Relaxed structures: Rb2GeClBr3

Films of Rb2GeClBr3 with (100) faces were cut to different thicknesses. Each has the bulk's composition, and bare surfaces. Indices refer to the conventional cell of the ordered crystal (Immm). On the tetragonal axes of the simpler crystal in which Cl and Br aren't told apart, (100) is of the type {100}. The in-plane lattice was held at the bulk's, and all atoms relaxed.

The (100) surface of Rb2GeClBr3 (Immm), 5.2 Å film, relaxed in HSE06 (VASP):
14
Lattice="17.3975 0 0 0 5.4916 0 0 0 15.5856" pbc="T T F"
Br 8.699 0 6.305
Br 5.866 2.746 6.635
Ge 8.699 2.746 6.552
Br 11.531 2.746 6.635
Cl 0 0 6.654
Rb 2.499 2.746 7.01
Rb 14.899 2.746 7.01
Rb 6.2 0 8.576
Rb 11.198 0 8.576
Cl 8.699 2.746 8.932
Ge 0 0 9.034
Br 2.832 0 8.951
Br 14.565 0 8.951
Br 0 2.746 9.281

The (100) surface of Rb2GeClBr3 (Immm), 5.2 Å film, relaxed in PBEsol (GPAW):
14
Lattice="17.0789 0 0 0 5.3799 0 0 0 15.5856" pbc="T T F"
Br 8.539 0 6.259
Cl 0 0 6.61
Ge 8.539 2.69 6.577
Br 5.745 2.69 6.661
Br 11.334 2.69 6.661
Rb 2.412 2.69 6.998
Rb 14.667 2.69 6.998
Rb 6.127 0 8.588
Rb 10.951 0 8.588
Br 2.795 0 8.925
Br 14.284 0 8.925
Ge 0 0 9.009
Cl 8.539 2.69 8.976
Br 0 2.69 9.327

The (100) surface of Rb2GeClBr3 (Immm), 5.2 Å film, relaxed in r2SCAN (VASP):
14
Lattice="17.2983 0 0 0 5.4303 0 0 0 15.5856" pbc="T T F"
Br 8.649 0 6.287
Ge 8.649 2.715 6.548
Cl 0 0 6.646
Br 5.817 2.715 6.647
Br 11.482 2.715 6.647
Rb 2.452 2.715 6.97
Rb 14.846 2.715 6.97
Rb 6.197 0 8.616
Rb 11.102 0 8.616
Br 2.833 0 8.938
Br 14.466 0 8.938
Cl 8.649 2.715 8.94
Ge 0 0 9.037
Br 0 2.715 9.298

The (100) surface of Rb2GeClBr3 (Immm), 7.8 Å film, relaxed in HSE06 (VASP):
21
Lattice="17.3975 0 0 0 5.4916 0 0 0 18.1712" pbc="T T F"
Cl 0 0 6.425
Br 8.699 0 6.462
Ge 8.699 2.746 6.593
Rb 2.512 2.746 6.746
Rb 14.885 2.746 6.746
Br 5.911 2.746 6.754
Br 11.486 2.746 6.754
Ge 0 0 9.086
Br 2.822 0 9.086
Rb 6.299 0 9.086
Rb 11.099 0 9.086
Br 14.575 0 9.086
Br 0 2.746 9.086
Cl 8.699 2.746 9.086
Rb 2.512 2.746 11.425
Br 5.911 2.746 11.417
Br 11.486 2.746 11.417
Rb 14.885 2.746 11.425
Ge 8.699 2.746 11.579
Cl 0 0 11.746
Br 8.699 0 11.709

The (100) surface of Rb2GeClBr3 (Immm), 7.8 Å film, relaxed in PBEsol (GPAW):
21
Lattice="17.0789 0 0 0 5.3799 0 0 0 18.1712" pbc="T T F"
Cl 0 0 6.447
Br 8.539 0 6.422
Ge 8.539 2.69 6.609
Rb 2.446 2.69 6.779
Br 5.782 2.69 6.799
Br 11.297 2.69 6.799
Rb 14.633 2.69 6.779
Ge 0 0 9.086
Br 2.79 0 9.086
Rb 6.217 0 9.086
Rb 10.862 0 9.086
Br 14.288 0 9.086
Br 0 2.69 9.086
Cl 8.539 2.69 9.086
Rb 2.446 2.69 11.393
Br 5.782 2.69 11.372
Br 11.297 2.69 11.372
Rb 14.633 2.69 11.393
Ge 8.539 2.69 11.562
Cl 0 0 11.724
Br 8.539 0 11.75

The (100) surface of Rb2GeClBr3 (Immm), 7.8 Å film, relaxed in r2SCAN (VASP):
21
Lattice="17.2983 0 0 0 5.4303 0 0 0 18.1712" pbc="T T F"
Cl 0 0 6.42
Br 8.649 0 6.46
Ge 8.649 2.715 6.595
Rb 2.476 2.715 6.742
Rb 14.822 2.715 6.742
Br 5.86 2.715 6.783
Br 11.439 2.715 6.783
Ge 0 0 9.086
Br 2.82 0 9.086
Rb 6.276 0 9.086
Rb 11.023 0 9.086
Br 14.478 0 9.086
Br 0 2.715 9.086
Cl 8.649 2.715 9.086
Rb 2.476 2.715 11.43
Br 5.86 2.715 11.388
Br 11.439 2.715 11.388
Rb 14.822 2.715 11.43
Ge 8.649 2.715 11.576
Br 8.649 0 11.711
Cl 0 0 11.752

The (100) surface of Rb2GeClBr3 (Immm), 10.3 Å film, relaxed in HSE06 (VASP):
28
Lattice="17.3975 0 0 0 5.4916 0 0 0 20.7568" pbc="T T F"
Br 8.699 0 6.231
Ge 8.699 2.746 6.406
Cl 0 0 6.512
Br 5.869 2.746 6.602
Br 11.528 2.746 6.602
Rb 2.586 2.746 6.884
Rb 14.812 2.746 6.884
Rb 6.329 0 8.739
Rb 11.069 0 8.739
Cl 8.699 2.746 8.772
Ge 0 0 8.913
Br 2.816 0 8.984
Br 14.581 0 8.984
Br 0 2.746 9.165
Br 8.699 0 11.592
Br 5.882 2.746 11.773
Ge 8.699 2.746 11.844
Br 11.515 2.746 11.773
Cl 0 0 11.985
Rb 2.37 2.746 12.018
Rb 15.027 2.746 12.018
Rb 6.113 0 13.873
Rb 11.284 0 13.873
Br 2.83 0 14.155
Br 14.568 0 14.155
Cl 8.699 2.746 14.245
Ge 0 0 14.351
Br 0 2.746 14.526

The (100) surface of Rb2GeClBr3 (Immm), 10.3 Å film, relaxed in PBEsol (GPAW):
28
Lattice="17.0789 0 0 0 5.3799 0 0 0 20.7568" pbc="T T F"
Br 8.539 0 6.272
Ge 8.539 2.69 6.472
Cl 0 0 6.575
Br 5.748 2.69 6.674
Br 11.331 2.69 6.674
Rb 2.486 2.69 6.973
Rb 14.592 2.69 6.973
Rb 6.215 0 8.787
Rb 10.864 0 8.787
Cl 8.539 2.69 8.867
Ge 0 0 9.02
Br 2.784 0 9.089
Br 14.295 0 9.089
Br 0 2.69 9.278
Br 8.539 0 11.478
Br 5.755 2.69 11.668
Ge 8.539 2.69 11.736
Br 11.324 2.69 11.668
Cl 0 0 11.89
Rb 2.325 2.69 11.97
Rb 14.754 2.69 11.97
Rb 6.053 0 13.784
Rb 11.026 0 13.784
Br 2.792 0 14.083
Br 14.287 0 14.083
Cl 8.539 2.69 14.181
Ge 0 0 14.285
Br 0 2.69 14.485

The (100) surface of Rb2GeClBr3 (Immm), 10.3 Å film, relaxed in r2SCAN (VASP):
28
Lattice="17.2983 0 0 0 5.4303 0 0 0 20.7568" pbc="T T F"
Br 8.649 0 6.268
Ge 8.649 2.715 6.417
Cl 0 0 6.542
Br 5.815 2.715 6.639
Br 11.483 2.715 6.639
Rb 2.536 2.715 6.905
Rb 14.762 2.715 6.905
Rb 6.298 0 8.801
Rb 11 0 8.801
Cl 8.649 2.715 8.79
Ge 0 0 8.962
Br 2.815 0 9.064
Br 14.483 0 9.064
Br 0 2.715 9.22
Br 8.649 0 11.537
Br 5.834 2.715 11.692
Br 11.464 2.715 11.692
Ge 8.649 2.715 11.795
Cl 0 0 11.967
Rb 2.351 2.715 11.956
Rb 14.947 2.715 11.956
Rb 6.113 0 13.852
Rb 11.185 0 13.852
Br 2.834 0 14.118
Br 14.464 0 14.118
Cl 8.649 2.715 14.215
Ge 0 0 14.339
Br 0 2.715 14.489

The (100) surface of Rb2GeClBr3 (Immm), 12.9 Å film, relaxed in HSE06 (VASP):
35
Lattice="17.3975 0 0 0 5.4916 0 0 0 23.3424" pbc="T T F"
Cl 0 0 6.365
Br 8.699 0 6.427
Ge 8.699 2.746 6.56
Br 5.899 2.746 6.744
Br 11.498 2.746 6.744
Rb 2.546 2.746 6.763
Rb 14.851 2.746 6.763
Ge 0 0 8.904
Br 2.822 0 8.973
Rb 6.277 0 8.959
Rb 11.12 0 8.959
Br 14.575 0 8.973
Br 0 2.746 9.042
Cl 8.699 2.746 8.995
Cl 0 0 11.671
Br 8.699 0 11.671
Rb 2.391 2.746 11.671
Br 5.912 2.746 11.671
Ge 8.699 2.746 11.671
Br 11.485 2.746 11.671
Rb 15.007 2.746 11.671
Br 0 2.746 14.301
Cl 8.699 2.746 14.347
Ge 0 0 14.439
Br 2.822 0 14.369
Rb 6.277 0 14.384
Rb 11.12 0 14.384
Br 14.575 0 14.369
Rb 2.546 2.746 16.58
Br 5.899 2.746 16.599
Br 11.498 2.746 16.599
Rb 14.851 2.746 16.58
Ge 8.699 2.746 16.782
Br 8.699 0 16.915
Cl 0 0 16.977

The (100) surface of Rb2GeClBr3 (Immm), 12.9 Å film, relaxed in PBEsol (GPAW):
35
Lattice="17.0789 0 0 0 5.3799 0 0 0 23.3424" pbc="T T F"
Cl 0 0 6.428
Br 8.539 0 6.457
Ge 8.539 2.69 6.622
Rb 2.457 2.69 6.848
Br 5.771 2.69 6.833
Br 11.307 2.69 6.833
Rb 14.622 2.69 6.848
Ge 0 0 8.981
Br 2.788 0 9.049
Rb 6.189 0 9.013
Rb 10.89 0 9.013
Br 14.291 0 9.049
Br 0 2.69 9.144
Cl 8.539 2.69 9.06
Cl 0 0 11.671
Br 8.539 0 11.671
Rb 2.372 2.69 11.671
Br 5.781 2.69 11.671
Ge 8.539 2.69 11.671
Br 11.298 2.69 11.671
Rb 14.707 2.69 11.671
Br 0 2.69 14.199
Br 2.788 0 14.293
Rb 6.189 0 14.329
Rb 10.89 0 14.329
Br 14.291 0 14.293
Cl 8.539 2.69 14.283
Ge 0 0 14.362
Rb 2.457 2.69 16.495
Br 5.771 2.69 16.509
Br 11.307 2.69 16.509
Rb 14.622 2.69 16.495
Ge 8.539 2.69 16.72
Cl 0 0 16.915
Br 8.539 0 16.886

The (100) surface of Rb2GeClBr3 (Immm), 12.9 Å film, relaxed in r2SCAN (VASP):
35
Lattice="17.2983 0 0 0 5.4303 0 0 0 23.3424" pbc="T T F"
Cl 0 0 6.375
Br 8.649 0 6.472
Ge 8.649 2.715 6.585
Rb 2.497 2.715 6.778
Br 5.846 2.715 6.8
Br 11.453 2.715 6.8
Rb 14.801 2.715 6.778
Ge 0 0 8.935
Br 2.82 0 9.022
Rb 6.253 0 9.013
Rb 11.045 0 9.013
Br 14.478 0 9.022
Cl 8.649 2.715 9.019
Br 0 2.715 9.09
Cl 0 0 11.671
Br 8.649 0 11.671
Rb 2.382 2.715 11.671
Br 5.86 2.715 11.671
Ge 8.649 2.715 11.671
Br 11.438 2.715 11.671
Rb 14.916 2.715 11.671
Br 2.82 0 14.32
Rb 6.253 0 14.33
Rb 11.045 0 14.33
Br 14.478 0 14.32
Br 0 2.715 14.253
Cl 8.649 2.715 14.323
Ge 0 0 14.408
Br 5.846 2.715 16.543
Br 11.453 2.715 16.543
Rb 2.497 2.715 16.564
Rb 14.801 2.715 16.564
Ge 8.649 2.715 16.757
Br 8.649 0 16.871
Cl 0 0 16.967
